Relaxed structures: In4GaP2As3

Films of In4GaP2As3 with (11-20) faces were cut to different thicknesses. Each has the bulk's composition, and bare surfaces. Indices refer to the conventional cell of the ordered crystal (R3m). The in-plane lattice was held at the bulk's, and all atoms relaxed.

The (11-20) surface of In4GaP2As3 (R3m), 4.2 Å film, relaxed in PBEsol (VASP):
20
Lattice="17.3064 0 0 -1.013 7.181 0 0 0 15.0936" pbc="T T F"
As 13.587 0.973 6.12
As 9.486 5.143 6.119
As 6.358 2.122 6.163
P 16.657 3.883 6.301
P 2.52 6.649 6.589
In 11.32 0.206 7.207
In 7.21 4.377 7.182
Ga 4.258 1.588 7.255
In 14.43 3.181 7.256
In 0.221 5.988 7.361
In 0.727 2.398 7.733
Ga 3.752 5.179 7.838
In 13.923 6.771 7.837
In 7.716 0.786 7.912
In 10.814 3.796 7.887
P 3.026 3.059 8.505
P 17.164 0.293 8.793
As 5.852 5.712 8.931
As 9.992 1.552 8.975
As 13.08 4.564 8.974

The (11-20) surface of In4GaP2As3 (R3m), 6.3 Å film, relaxed in PBEsol (VASP):
30
Lattice="17.3064 0 0 -1.013 7.181 0 0 0 17.1872" pbc="T T F"
As 13.818 0.703 6.166
As 6.389 2.028 6.18
As 9.654 4.95 6.154
P -0.364 3.614 6.302
P 2.664 6.551 6.517
In 11.323 0.214 6.802
In 14.527 3.126 6.827
In 7.163 4.45 6.79
In 0.243 5.973 6.918
Ga 4.162 1.615 7.046
P 17.219 0.186 8.594
In 7.288 1.239 8.594
As 9.941 1.58 8.594
In 0.471 2.702 8.594
P 3.037 3.057 8.594
In 10.461 4.182 8.594
As 13.121 4.489 8.594
Ga 3.368 5.541 8.594
As 5.828 5.818 8.594
In 13.637 7.088 8.594
Ga 4.162 1.615 10.141
In 0.243 5.973 10.269
In 11.323 0.214 10.385
In 14.527 3.126 10.36
In 7.163 4.45 10.398
P 2.664 6.551 10.67
P -0.364 3.614 10.885
As 13.818 0.703 11.021
As 6.389 2.028 11.007
As 9.654 4.95 11.033

The (11-20) surface of In4GaP2As3 (R3m), 8.4 Å film, relaxed in PBEsol (VASP):
40
Lattice="17.3064 0 0 -1.013 7.181 0 0 0 19.2808" pbc="T T F"
As 13.851 0.712 6.08
As 6.346 2.043 6.123
As 9.61 4.957 6.074
P -0.373 3.646 6.291
P 2.675 6.551 6.648
In 11.412 0.143 6.871
In 14.558 3.079 6.936
In 7.178 4.397 6.902
In 0.28 5.93 7.116
Ga 4.214 1.601 7.205
In 7.434 1.125 8.36
In 10.536 4.069 8.387
In 13.722 6.994 8.409
In 0.516 2.643 8.465
As 10.038 1.497 8.624
As 13.15 4.439 8.65
Ga 3.439 5.464 8.613
P 17.259 0.158 8.698
P 3.058 3.014 8.686
As 5.883 5.761 8.698
As 13.657 0.848 10.631
As 6.389 2.17 10.583
P 16.752 3.748 10.583
P 2.552 6.604 10.595
Ga 3.945 1.873 10.668
As 9.532 5.087 10.657
In 0.01 6.233 10.816
In 11.043 0.478 10.894
In 14.229 3.403 10.872
In 6.927 4.716 10.921
Ga 3.708 5.191 12.076
In 0.787 2.34 12.165
In 14.052 6.67 12.345
In 7.684 0.807 12.378
In 10.906 3.733 12.41
P 3.181 2.96 12.633
P 0.133 0.055 12.99
As 10.117 1.366 13.207
As 13.344 4.303 13.201
As 5.84 5.633 13.157
